Crystal record: LaPdCuCd (R3m)

This crystal was modelled from LaPdCuZn (R3m) by replacing Zn by Cd.

Method
The geometry is from r2SCAN (our DFT code, 500 eV cutoff) under symmetry constraints. Values from the hybrid HSE06 (our DFT code), PBEsol (our DFT code) and the hybrid HISS+SOC (our DFT code) follow a separate relaxation.

Computing times, on virtual CPUs of a shared AMD EPYC server
Method | k-points | One run
r2SCAN (our DFT code) | 10×10×10 | 54 s on 1 CPU
r2SCAN (GPAW) | 10×10×10 | not given
PBEsol (our DFT code) | 10×10×10 | 35 s on 1 CPU
r2SCAN+SOC (our DFT code) | 10×10×10 | 2.3 min on 1 CPU
HSE06 (our DFT code) | 8×8×8 | 44 s on 6 CPUs
HISS+SOC (our DFT code) | 8×8×8 | 2.4 min on 16 CPUs
One run is the wall time to compute the 4-atom cell from scratch, at fixed geometry with those k-points, plus any analysis of its bands, orbitals and charges, which differs between methods.

The Fermi velocity is from interpolated bands, which at times puts it 10 to 20% too low. HSE06 tends to make a metal's bands too wide and its moments too large, so a GGA is often nearer to measurement. HISS+SOC tends to make a metal's bands too wide and its moments too large, so a GGA is often nearer to measurement. HISS is a doubly range-separated hybrid on PBE, with exact exchange only at middle range. The density of states is a broadened average over interpolated bands, and can be 20% or more from the value at the Fermi level itself.

Structure
The crystal is trigonal, R3m (No. 160, hexagonal axes), with a = 4.601 Å, c = 14.142 Å. Its sites are Cu 3a (0, 0, 0.7937); Cd 3a (0, 0, 0.4961); Pd 3a (0, 0, 0.2124); La 3a (0, 0, 0.0003).

Properties
Formation energy (eV/atom): r2SCAN gives −0.453, HSE06 gives −0.534, PBEsol gives −0.402
Volume per atom (Å³): r2SCAN gives 21.61, HSE06 gives 21.96, PBEsol gives 20.82, HISS+SOC gives 22.03
Density of states at E_F (states/eV per atom): r2SCAN gives 0.53, HSE06 gives 0.45, PBEsol gives 0.55, HISS+SOC gives 0.44
Highest phonon at Γ (cm⁻¹): HSE06 gives 162, PBEsol gives 177
Mean Fermi velocity (10⁵ m/s): r2SCAN gives 5.3, HSE06 gives 6.3, PBEsol gives 5.1, HISS+SOC gives 6.5

It has no band gap in r2SCAN. It has none in HSE06 or HISS+SOC either.

Stability
At 0 K, PBEsol finds no imaginary vibration at the zone centre.